Relaxed structures: Hf2Ti2C3N

A uniaxial stress strained Hf2Ti2C3N along [1-100]. Positive strain is tensile. The atoms and the rest of the lattice relaxed, so that the only stress is the imposed one.

Hf2Ti2C3N (R3m), relaxed in PBE (VASP):
{"group": "R3m", "cell": {"a": 3.177, "c": 30.879}, "sites": [["C", "3a", 0, 0, 0.2515], ["C", "3a", 0, 0, 0.4958], ["C", "3a", 0, 0, 0.7487], ["Hf", "3a", 0, 0, 0.6267], ["Hf", "3a", 0, 0, 0.8723], ["N", "3a", 0, 0, 0.0031], ["Ti", "3a", 0, 0, 0.1231], ["Ti", "3a", 0, 0, 0.3787]]}

Hf2Ti2C3N (R3m), relaxed in PBEsol (CP2K):
{"group": "R3m", "cell": {"a": 3.15, "c": 30.602}, "sites": [["C", "3a", 0, 0, 0.2515], ["C", "3a", 0, 0, 0.4958], ["C", "3a", 0, 0, 0.7488], ["Hf", "3a", 0, 0, 0.6269], ["Hf", "3a", 0, 0, 0.8724], ["N", "3a", 0, 0, 0.0031], ["Ti", "3a", 0, 0, 0.123], ["Ti", "3a", 0, 0, 0.3785]]}

Hf2Ti2C3N (R3m), -1.6% uniaxial strain along [1-100], relaxed in PBE (VASP):
{"group": "Cm", "cell": {"a": 5.414, "b": 3.187, "c": 10.482, "beta": 99.88}, "sites": [["C", "2a", 0.2483, 0.5, 0.2463], ["C", "2a", 0.2517, 0, 0.7544], ["C", "2a", 0.4946, 0, 0.4873], ["Hf", "2a", 0.1285, 0.5, 0.8802], ["Hf", "2a", 0.3724, 0.5, 0.617], ["N", "2a", 0.0049, 0, 0.0095], ["Ti", "2a", 0.1223, 0, 0.3694], ["Ti", "2a", 0.3773, 0, 0.1361]]}

Hf2Ti2C3N (R3m), -0.8% uniaxial strain along [1-100], relaxed in PBE (VASP):
{"group": "Cm", "cell": {"a": 5.458, "b": 3.182, "c": 10.468, "beta": 100.0}, "sites": [["C", "2a", 0.2485, 0.5, 0.2462], ["C", "2a", 0.2516, 0, 0.7544], ["C", "2a", 0.4952, 0, 0.4874], ["Hf", "2a", 0.1276, 0.5, 0.8802], ["Hf", "2a", 0.3724, 0.5, 0.6169], ["N", "2a", 0.004, 0, 0.0094], ["Ti", "2a", 0.1227, 0, 0.3693], ["Ti", "2a", 0.378, 0, 0.1361]]}

Hf2Ti2C3N (R3m), +0.8% uniaxial strain along [1-100], relaxed in PBE (VASP):
{"group": "Cm", "cell": {"a": 5.546, "b": 3.171, "c": 10.442, "beta": 100.18}, "sites": [["C", "2a", 0.0035, 0.5, 0.5124], ["C", "2a", 0.2487, 0.5, 0.2455], ["C", "2a", 0.251, 0, 0.7538], ["Hf", "2a", 0.1278, 0, 0.3831], ["Hf", "2a", 0.3743, 0, 0.1198], ["N", "2a", 0.4979, 0.5, 0.9909], ["Ti", "2a", 0.1204, 0.5, 0.8638], ["Ti", "2a", 0.3764, 0.5, 0.6307]]}

Hf2Ti2C3N (R3m), +1.6% uniaxial strain along [1-100], relaxed in PBE (VASP):
{"group": "Cm", "cell": {"a": 5.59, "b": 3.166, "c": 10.428, "beta": 100.23}, "sites": [["C", "2a", 0.0028, 0.5, 0.5123], ["C", "2a", 0.2489, 0.5, 0.2455], ["C", "2a", 0.2507, 0, 0.7539], ["Hf", "2a", 0.1279, 0, 0.3832], ["Hf", "2a", 0.3754, 0, 0.1198], ["N", "2a", 0.499, 0.5, 0.991], ["Ti", "2a", 0.1195, 0.5, 0.8637], ["Ti", "2a", 0.3759, 0.5, 0.6307]]}

Hf2Ti2C3N (R3m), +1.6% uniaxial strain along [1-100], relaxed in PBEsol (CP2K):
{"group": "Cm", "cell": {"a": 5.543, "b": 3.14, "c": 10.335, "beta": 100.28}, "sites": [["C", "2a", 0.2493, 0.5, 0.2463], ["C", "2a", 0.2512, 0, 0.7546], ["C", "2a", 0.497, 0, 0.4877], ["Hf", "2a", 0.125, 0.5, 0.8807], ["Hf", "2a", 0.3722, 0.5, 0.617], ["N", "2a", 0.0013, 0, 0.009], ["Ti", "2a", 0.1239, 0, 0.369], ["Ti", "2a", 0.3801, 0, 0.1356]]}

Hf2Ti2C3N (R3m), +1.6% uniaxial strain along [1-100], other dimensions held, relaxed in PBE (VASP):
{"group": "Cm", "cell": {"a": 5.59, "b": 3.176, "c": 10.46, "beta": 100.26}, "sites": [["C", "2a", 0.0031, 0.5, 0.5122], ["C", "2a", 0.2488, 0.5, 0.2454], ["C", "2a", 0.2508, 0, 0.7539], ["Hf", "2a", 0.1278, 0, 0.3831], ["Hf", "2a", 0.375, 0, 0.1199], ["N", "2a", 0.4986, 0.5, 0.9912], ["Ti", "2a", 0.1198, 0.5, 0.8637], ["Ti", "2a", 0.3761, 0.5, 0.6306]]}
